Crystal record: Nb4Se2TeS5 (Cm)

Nb4Se2TeS5 was derived from Mo2SeTe3 (Pm) by replacing Mo by Nb, then replacing 83.3% of the Te by S in an ordered pattern.

r2SCAN+D3(BJ): meta-GGA DFT (VASP), gave the structure

Computing times, on virtual CPUs of a shared Intel Xeon server
Method | k-points | One run
r2SCAN+D3(BJ) (VASP) | 5×5×5 | not given
r2SCAN+D3(BJ) (GPAW) | 5×5×5 | 3.9 min on 8 CPUs
One run is the wall time to compute the 12-atom cell from scratch, at fixed geometry with those k-points, plus any analysis of its bands, orbitals and charges, which differs between methods.

The formation energy's elemental references include the S8 molecule. The density of states is a broadened average over interpolated bands, and can be 20% or more from the value at the Fermi level itself.

Property | r2SCAN+D3(BJ)
Formation energy (eV/atom) | −1.073
Volume per atom (Å³) | 21.09
Density of states within 0.4 eV of E_F (states/eV per atom) | 0.52

It has no band gap in r2SCAN+D3(BJ), and the states at the Fermi level are mainly Nb d.

Its r2SCAN+D3(BJ) energy of mixing from Nb2SeTe3 and Nb2SeS3 in the Pm structure is +5 meV/atom.

The crystal is monoclinic (Cm). Its primitive cell in extended XYZ format, in Å:
12
Lattice="0 6.844 0 -0.03 -3.422 -6.2337 -5.9323 3.422 -0.1763" pbc="T T T"
Se -0.672 1.711 -4.649
Se -0.647 -1.711 -4.678
Nb -5.52 3.376 -0.262
Nb -5.52 6.89 -0.262
Nb -2.575 1.711 -0.174
Nb -2.522 5.133 -0.2
S -1.52 0.018 -1.641
S -1.52 3.403 -1.641
S -3.612 0.018 -4.966
S -3.612 3.404 -4.966
S -4.471 1.711 -1.752
Te -4.473 5.133 -2.171